Relaxed structures: Li2TaNbO6

In Li2TaNbO6, every Nb atom was replaced by V, As or Sb. Each began in the structure of Li2TaNbO6, and the atoms and the lattice relaxed within its symmetry.

Li2TaAsO6 (R3), relaxed in PBEsol (VASP):
{"group": "R3", "cell": {"a": 5.017, "c": 13.184}, "sites": [["As", "3a", 0, 0, 0.0083], ["Li", "3a", 0, 0, 0.2285], ["Li", "3a", 0, 0, 0.723], ["O", "9b", 0.0218, 0.6276, 0.7621], ["O", "9b", 0.0543, 0.3397, 0.6011], ["Ta", "3a", 0, 0, 0.507]]}
